Relaxed structures: Sc2SeTe2

Sheets with different numbers of (0001) layers were taken from layered Sc2SeTe2, stacked as in the bulk. Each sheet stands free in vacuum, and its atoms and in-plane lattice relaxed.

A sheet of Sc2SeTe2 (R-3m), 1 layer, relaxed in rev-vdW-DF2 (Quantum ESPRESSO):
5
Lattice="3.981 0 0 -1.9905 3.4476 0 0 0 19.6713" pbc="T T F"
Te 0 2.298 6.504
Sc 0 0 8.139
Se 1.99 1.149 9.836
Sc 0 2.298 11.532
Te 0 0 13.168

A sheet of Sc2SeTe2 (R-3m), 1 layer, relaxed in optB86b-vdW (VASP):
5
Lattice="3.9761 0 0 -1.9881 3.4434 0 0 0 19.6713" pbc="T T F"
Te 0 2.296 6.502
Sc 0 0 8.141
Se 1.988 1.148 9.836
Sc 0 2.296 11.53
Te 0 0 13.17

A sheet of Sc2SeTe2 (R-3m), 1 layer, relaxed in LDA (CP2K):
5
Lattice="3.904 0 0 -1.952 3.381 0 0 0 19.6713" pbc="T T F"
Te 0 2.254 6.558
Sc 0 0 8.188
Se 1.952 1.127 9.836
Sc 0 2.254 11.483
Te 0 0 13.113

A sheet of Sc2SeTe2 (R-3m), 2 layers, relaxed in rev-vdW-DF2 (Quantum ESPRESSO):
10
Lattice="3.9768 0 0 -1.9884 3.444 0 0 0 29.5139" pbc="T T F"
Te 0 2.296 6.494
Sc 0 0 8.132
Se 1.988 1.148 9.827
Sc 0 2.296 11.518
Te 0 0 13.16
Te 1.988 1.148 16.354
Sc 0 2.296 17.996
Se 0 0 19.687
Sc 1.988 1.148 21.382
Te 0 2.296 23.02

A sheet of Sc2SeTe2 (R-3m), 2 layers, relaxed in optB86b-vdW (VASP):
10
Lattice="3.9731 0 0 -1.9865 3.4408 0 0 0 29.5139" pbc="T T F"
Te 0 2.294 6.493
Sc 0 0 8.136
Se 1.987 1.147 9.829
Sc 0 2.294 11.519
Te 0 0 13.166
Te 1.987 1.147 16.348
Sc 0 2.294 17.995
Se 0 0 19.685
Sc 1.987 1.147 21.378
Te 0 2.294 23.02

A sheet of Sc2SeTe2 (R-3m), 2 layers, relaxed in LDA (CP2K):
10
Lattice="3.8995 0 0 -1.9497 3.377 0 0 0 29.5139" pbc="T T F"
Te 0 2.251 6.646
Sc 0 0 8.28
Se 1.95 1.126 9.925
Sc 0 2.251 11.568
Te 0 0 13.208
Te 1.95 1.126 16.305
Sc 0 2.251 17.946
Se 0 0 19.589
Sc 1.95 1.126 21.233
Te 0 2.251 22.868
